Relaxed structures: KRhSe2

In KRhSe2, every Rh atom was replaced by Co, Ru or Ir. Each began in the structure of KRhSe2, and the atoms and the lattice relaxed within its symmetry.

KRhSe2 (R3m), relaxed in BLYP (VASP):
{"group": "R3m", "cell": {"a": 3.963, "c": 22.087}, "sites": [["K", "3a", 0, 0, 0.0002], ["Rh", "3a", 0, 0, 0.1689], ["Se", "3a", 0, 0, 0.5582], ["Se", "3a", 0, 0, 0.7792]]}

KRhSe2 (R3m), relaxed in mBEEF (VASP):
{"group": "R3m", "cell": {"a": 3.832, "c": 21.758}, "sites": [["K", "3a", 0, 0, 0.0004], ["Rh", "3a", 0, 0, 0.1688], ["Se", "3a", 0, 0, 0.5573], ["Se", "3a", 0, 0, 0.7798]]}

KRhSe2 (R3m), relaxed in HISS+SOC (our DFT code):
{"group": "R3m", "cell": {"a": 3.799, "c": 21.814}, "sites": [["K", "3a", 0, 0, 0.9995], ["Rh", "3a", 0, 0, 0.8313], ["Se", "3a", 0, 0, 0.2211], ["Se", "3a", 0, 0, 0.4418]]}

KCoSe2 (R3m), relaxed in PBEsol (our DFT code):
{"group": "R3m", "cell": {"a": 3.649, "c": 21.417}, "sites": [["Co", "3a", 0, 0, 0.1689], ["K", "3a", 0, 0, 0.0004], ["Se", "3a", 0, 0, 0.5554], ["Se", "3a", 0, 0, 0.7816]]}

KCoSe2 (R3m), relaxed in BLYP (VASP):
{"group": "R3m", "cell": {"a": 3.796, "c": 22.258}, "sites": [["Co", "3a", 0, 0, 0.8313], ["K", "3a", 0, 0, 0.9993], ["Se", "3a", 0, 0, 0.2193], ["Se", "3a", 0, 0, 0.4437]]}

KCoSe2 (R3m), relaxed in mBEEF (VASP):
{"group": "R3m", "cell": {"a": 3.675, "c": 22.003}, "sites": [["Co", "3a", 0, 0, 0.8314], ["K", "3a", 0, 0, 0.999], ["Se", "3a", 0, 0, 0.2191], ["Se", "3a", 0, 0, 0.4441]]}

KCoSe2 (R3m), relaxed in HSE06 (our DFT code):
{"group": "R3m", "cell": {"a": 3.655, "c": 22.02}, "sites": [["Co", "3a", 0, 0, 0.1685], ["K", "3a", 0, 0, 0.001], ["Se", "3a", 0, 0, 0.5566], ["Se", "3a", 0, 0, 0.7802]]}

KCoSe2 (R3m), relaxed in HISS+SOC (our DFT code):
{"group": "R3m", "cell": {"a": 3.638, "c": 22.041}, "sites": [["Co", "3a", 0, 0, 0.1685], ["K", "3a", 0, 0, 0.0011], ["Se", "3a", 0, 0, 0.5568], ["Se", "3a", 0, 0, 0.7801]]}

KRuSe2 (R3m), relaxed in PBEsol (our DFT code):
{"group": "R3m", "cell": {"a": 3.847, "c": 20.877}, "sites": [["K", "3a", 0, 0, 0.0014], ["Ru", "3a", 0, 0, 0.8285], ["Se", "3a", 0, 0, 0.2212], ["Se", "3a", 0, 0, 0.4426]]}

KRuSe2 (R3m), relaxed in BLYP (VASP):
{"group": "R3m", "cell": {"a": 3.974, "c": 21.873}, "sites": [["K", "3a", 0, 0, 0.9995], ["Ru", "3a", 0, 0, 0.1705], ["Se", "3a", 0, 0, 0.558], ["Se", "3a", 0, 0, 0.7784]]}

KRuSe2 (R3m), relaxed in mBEEF (VASP):
{"group": "R3m", "cell": {"a": 3.86, "c": 21.375}, "sites": [["K", "3a", 0, 0, 0.0008], ["Ru", "3a", 0, 0, 0.828], ["Se", "3a", 0, 0, 0.221], ["Se", "3a", 0, 0, 0.4438]]}

KRuSe2 (R3m), relaxed in HSE06 (our DFT code):
{"group": "R3m", "cell": {"a": 3.872, "c": 21.083}, "sites": [["K", "3a", 0, 0, 0.0007], ["Ru", "3a", 0, 0, 0.8262], ["Se", "3a", 0, 0, 0.2218], ["Se", "3a", 0, 0, 0.4449]]}

KIrSe2 (R3m), relaxed in BLYP (VASP):
{"group": "R3m", "cell": {"a": 3.985, "c": 21.934}, "sites": [["Ir", "3a", 0, 0, 0.8311], ["K", "3a", 0, 0, 0.9998], ["Se", "3a", 0, 0, 0.2204], ["Se", "3a", 0, 0, 0.4423]]}

KIrSe2 (R3m), relaxed in mBEEF (VASP):
{"group": "R3m", "cell": {"a": 3.85, "c": 21.473}, "sites": [["Ir", "3a", 0, 0, 0.1689], ["K", "3a", 0, 0, 0.0002], ["Se", "3a", 0, 0, 0.556], ["Se", "3a", 0, 0, 0.7812]]}

KIrSe2 (R3m), relaxed in HSE06 (our DFT code):
{"group": "R3m", "cell": {"a": 3.847, "c": 21.528}, "sites": [["Ir", "3a", 0, 0, 0.1688], ["K", "3a", 0, 0, 0.0003], ["Se", "3a", 0, 0, 0.5573], ["Se", "3a", 0, 0, 0.7799]]}

KIrSe2 (R3m), relaxed in HISS+SOC (our DFT code):
{"group": "R3m", "cell": {"a": 3.829, "c": 21.642}, "sites": [["Ir", "3a", 0, 0, 0.8313], ["K", "3a", 0, 0, 0.9995], ["Se", "3a", 0, 0, 0.2206], ["Se", "3a", 0, 0, 0.4423]]}

KIrSe2 (R3m), relaxed in rev-vdW-DF2 (CP2K):
{"group": "R3m", "cell": {"a": 3.893, "c": 21.3}, "sites": [["Ir", "3a", 0, 0, 0.1691], ["K", "3a", 0, 0, 0], ["Se", "3a", 0, 0, 0.5586], ["Se", "3a", 0, 0, 0.7787]]}
